Relaxed structures: NpBi

In NpBi, every Bi atom was replaced by N, P or Sb. Each began in the structure of NpBi, and the atoms and the lattice relaxed within its symmetry.

NpBi (Fm-3m), spin-polarized, relaxed in PBEsol (our DFT code):
{"group": "Fm-3m", "cell": {"a": 6.266}, "sites": [["Bi", "4b", 0, 0, 0.5], ["Np", "4a", 0, 0, 0]]}

NpBi (Fm-3m), spin-polarized, relaxed in optB88-vdW (VASP):
{"group": "Fm-3m", "cell": {"a": 6.392}, "sites": [["Bi", "4b", 0, 0, 0.5], ["Np", "4a", 0, 0, 0]]}

NpBi (Fm-3m), spin-polarized, relaxed in r2SCAN (VASP):
{"group": "Fm-3m", "cell": {"a": 6.416}, "sites": [["Bi", "4b", 0, 0, 0.5], ["Np", "4a", 0, 0, 0]]}

NpBi (Fm-3m), spin-polarized, relaxed in MS-PBEl (VASP):
{"group": "Fm-3m", "cell": {"a": 6.329}, "sites": [["Bi", "4b", 0, 0, 0.5], ["Np", "4a", 0, 0, 0]]}

NpBi (Fm-3m), spin-polarized, relaxed in HSE12s (our DFT code):
{"group": "Fm-3m", "cell": {"a": 6.352}, "sites": [["Bi", "4b", 0, 0, 0.5], ["Np", "4a", 0, 0, 0]]}

NpBi (Fm-3m), spin-polarized, relaxed in HSE06 (our DFT code):
{"group": "Fm-3m", "cell": {"a": 6.366}, "sites": [["Bi", "4b", 0, 0, 0.5], ["Np", "4a", 0, 0, 0]]}

NpN (Fm-3m), spin-polarized, relaxed in PBEsol (our DFT code):
{"group": "Fm-3m", "cell": {"a": 4.796}, "sites": [["N", "4b", 0, 0, 0.5], ["Np", "4a", 0, 0, 0]]}

NpN (Fm-3m), spin-polarized, relaxed in r2SCAN (VASP) (doubtful):
{"group": "Fm-3m", "cell": {"a": 4.955}, "sites": [["N", "4b", 0, 0, 0.5], ["Np", "4a", 0, 0, 0]]}

NpN (Fm-3m), spin-polarized, relaxed in MS-PBEl (VASP):
{"group": "Fm-3m", "cell": {"a": 4.805}, "sites": [["N", "4b", 0, 0, 0.5], ["Np", "4a", 0, 0, 0]]}

NpN (Fm-3m), spin-polarized, relaxed in HSE06 (our DFT code) (doubtful):
{"group": "Fm-3m", "cell": {"a": 4.937}, "sites": [["N", "4b", 0, 0, 0.5], ["Np", "4a", 0, 0, 0]]}

NpP (Fm-3m), spin-polarized, relaxed in r2SCAN (VASP):
{"group": "Fm-3m", "cell": {"a": 5.689}, "sites": [["Np", "4a", 0, 0, 0], ["P", "4b", 0, 0, 0.5]]}

NpP (Fm-3m), spin-polarized, relaxed in MS-PBEl (VASP):
{"group": "Fm-3m", "cell": {"a": 5.567}, "sites": [["Np", "4a", 0, 0, 0], ["P", "4b", 0, 0, 0.5]]}

NpSb (Fm-3m), spin-polarized, relaxed in optB88-vdW (VASP):
{"group": "Fm-3m", "cell": {"a": 6.246}, "sites": [["Np", "4a", 0, 0, 0], ["Sb", "4b", 0, 0, 0.5]]}

NpSb (Fm-3m), spin-polarized, relaxed in MS-PBEl (VASP):
{"group": "Fm-3m", "cell": {"a": 6.185}, "sites": [["Np", "4a", 0, 0, 0], ["Sb", "4b", 0, 0, 0.5]]}

NpSb (Fm-3m), spin-polarized, relaxed in HSE12s (our DFT code):
{"group": "Fm-3m", "cell": {"a": 6.215}, "sites": [["Np", "4a", 0, 0, 0], ["Sb", "4b", 0, 0, 0.5]]}
